Relaxed structures: Pt3Al

In Pt3Al, a fraction x of the Pt atoms was replaced by Pd. Every composition used one cell of 16 atoms with 12 of these sites, and the atoms and the lattice relaxed.

Pt3Al (P4/mbm), relaxed in PBEsol (VASP):
{"group": "P4/mbm", "cell": {"a": 5.452, "c": 7.832}, "sites": [["Al", "4f", 0, 0.5, 0.2622], ["Pt", "4e", 0, 0, 0.2466], ["Pt", "4g", 0.1953, 0.6953, 0], ["Pt", "4h", 0.2375, 0.2625, 0.5]]}

Pt3Al (P4/mbm), relaxed in TM (VASP):
{"group": "P4/mbm", "cell": {"a": 5.449, "c": 7.834}, "sites": [["Al", "4f", 0, 0.5, 0.2623], ["Pt", "4e", 0, 0, 0.2467], ["Pt", "4g", 0.1956, 0.6956, 0], ["Pt", "4h", 0.2384, 0.2616, 0.5]]}

Pd5Pt7Al4 (Amm2), relaxed in TM (VASP):
{"group": "Amm2", "cell": {"a": 7.924, "b": 7.64, "c": 7.653}, "sites": [["Al", "4c", 0.2679, 0, 0.5009], ["Al", "4c", 0.2681, 0, 0.9991], ["Pd", "2b", 0.5, 0, 0.2442], ["Pd", "8f", 0.2461, 0.249, 0.25], ["Pt", "2a", 0, 0, 0.3155], ["Pt", "2a", 0, 0, 0.684], ["Pt", "2b", 0.5, 0, 0.7563], ["Pt", "4d", 0, 0.1845, 0.9999], ["Pt", "4e", 0.5, 0.2439, 0.5001]]}

Pd3Al (P4/mbm), relaxed in PBEsol (VASP):
{"group": "P4/mbm", "cell": {"a": 5.386, "c": 7.872}, "sites": [["Al", "4f", 0, 0.5, 0.2645], ["Pd", "4e", 0, 0, 0.2461], ["Pd", "4g", 0.1886, 0.6886, 0], ["Pd", "4h", 0.2426, 0.2574, 0.5]]}

Pd3Al (P4/mbm), relaxed in TM (VASP):
{"group": "P4/mbm", "cell": {"a": 5.394, "c": 7.899}, "sites": [["Al", "4f", 0, 0.5, 0.2643], ["Pd", "4e", 0, 0, 0.2462], ["Pd", "4g", 0.189, 0.689, 0], ["Pd", "4h", 0.2419, 0.2581, 0.5]]}
